Relaxed structures: CuInSe2

In CuInSe2, one In atom in 8 was replaced by Si, Zn or Ga. All runs used one cell of 32 atoms, in which the atoms and the lattice relaxed.

Si substituting for In in CuInSe2 (I-42d), 1 in 8, relaxed in r2SCAN (VASP):
{"group": "I-4", "cell": {"a": 8.189, "c": 23.216}, "sites": [["Cu", "4e", 0, 0, 0.2527], ["Cu", "4f", 0, 0.5, 0.0002], ["Cu", "8g", 0.2435, 0.245, 0.1226], ["In", "2b", 0, 0, 0.5], ["In", "2c", 0, 0.5, 0.25], ["In", "2d", 0, 0.5, 0.75], ["In", "8g", 0.2484, 0.7507, 0.1246], ["Se", "8g", 0.0122, 0.2527, 0.0576], ["Se", "8g", 0.0145, 0.7671, 0.812], ["Se", "8g", 0.0149, 0.2645, 0.5626], ["Se", "8g", 0.0181, 0.7619, 0.3143], ["Si", "2a", 0, 0, 0]]}

Si substituting for In in CuInSe2 (I-42d), 1 in 8, relaxed in PBEsol (Quantum ESPRESSO):
{"group": "I-4", "cell": {"a": 8.119, "c": 23.04}, "sites": [["Cu", "4e", 0, 0, 0.2543], ["Cu", "4f", 0, 0.5, 0], ["Cu", "8g", 0.2423, 0.2429, 0.1224], ["In", "2b", 0, 0, 0.5], ["In", "2c", 0, 0.5, 0.25], ["In", "2d", 0, 0.5, 0.75], ["In", "8g", 0.2477, 0.2493, 0.8751], ["Se", "8g", 0.0133, 0.2526, 0.057], ["Se", "8g", 0.0169, 0.7708, 0.8112], ["Se", "8g", 0.0175, 0.2671, 0.5627], ["Se", "8g", 0.0208, 0.7625, 0.3152], ["Si", "2a", 0, 0, 0]]}

Zn substituting for In in CuInSe2 (I-42d), 1 in 8, relaxed in r2SCAN (VASP):
{"group": "I-4", "cell": {"a": 8.143, "c": 23.312}, "sites": [["Cu", "4e", 0, 0, 0.2511], ["Cu", "4f", 0, 0.5, 0.0019], ["Cu", "8g", 0.2447, 0.2498, 0.1234], ["In", "2b", 0, 0, 0.5], ["In", "2c", 0, 0.5, 0.25], ["In", "2d", 0, 0.5, 0.75], ["In", "8g", 0.2425, 0.7519, 0.1225], ["Se", "8g", 0.0139, 0.764, 0.3138], ["Se", "8g", 0.0149, 0.2662, 0.5626], ["Se", "8g", 0.0156, 0.7662, 0.8126], ["Se", "8g", 0.0165, 0.2531, 0.0584], ["Zn", "2a", 0, 0, 0]]}

Zn substituting for In in CuInSe2 (I-42d), 1 in 8, relaxed in PBEsol (Quantum ESPRESSO):
{"group": "I-4", "cell": {"a": 8.077, "c": 23.148}, "sites": [["Cu", "4e", 0, 0, 0.2512], ["Cu", "4f", 0, 0.5, 0.0014], ["Cu", "8g", 0.2443, 0.2496, 0.1236], ["In", "2b", 0, 0, 0.5], ["In", "2c", 0, 0.5, 0.25], ["In", "2d", 0, 0.5, 0.75], ["In", "8g", 0.2426, 0.7517, 0.1225], ["Se", "8g", 0.0162, 0.766, 0.3139], ["Se", "8g", 0.0174, 0.2684, 0.5627], ["Se", "8g", 0.0176, 0.7685, 0.8125], ["Se", "8g", 0.0185, 0.2545, 0.0581], ["Zn", "2a", 0, 0, 0]]}

Ga substituting for In in CuInSe2 (I-42d), 1 in 8, relaxed in r2SCAN (VASP):
{"group": "I-4", "cell": {"a": 8.175, "c": 23.199}, "sites": [["Cu", "4e", 0, 0, 0.2528], ["Cu", "4f", 0, 0.5, 0.0005], ["Cu", "8g", 0.2454, 0.2466, 0.1233], ["Ga", "2a", 0, 0, 0], ["In", "2b", 0, 0, 0.5], ["In", "2c", 0, 0.5, 0.25], ["In", "2d", 0, 0.5, 0.75], ["In", "8g", 0.2463, 0.247, 0.8762], ["Se", "8g", 0.0143, 0.2512, 0.0582], ["Se", "8g", 0.0148, 0.7614, 0.3148], ["Se", "8g", 0.0149, 0.2652, 0.5625], ["Se", "8g", 0.0154, 0.7672, 0.8117]]}

Ga substituting for In in CuInSe2 (I-42d), 1 in 8, relaxed in PBEsol (Quantum ESPRESSO):
{"group": "I-4", "cell": {"a": 8.111, "c": 23.022}, "sites": [["Cu", "4e", 0, 0, 0.253], ["Cu", "4f", 0, 0.5, 0.0007], ["Cu", "8g", 0.2448, 0.2464, 0.1235], ["Ga", "2a", 0, 0, 0], ["In", "2b", 0, 0, 0.5], ["In", "2c", 0, 0.5, 0.25], ["In", "2d", 0, 0.5, 0.75], ["In", "8g", 0.2466, 0.2475, 0.8762], ["Se", "8g", 0.016, 0.2538, 0.0583], ["Se", "8g", 0.0173, 0.7636, 0.3148], ["Se", "8g", 0.0173, 0.7695, 0.8116], ["Se", "8g", 0.0174, 0.2674, 0.5626]]}
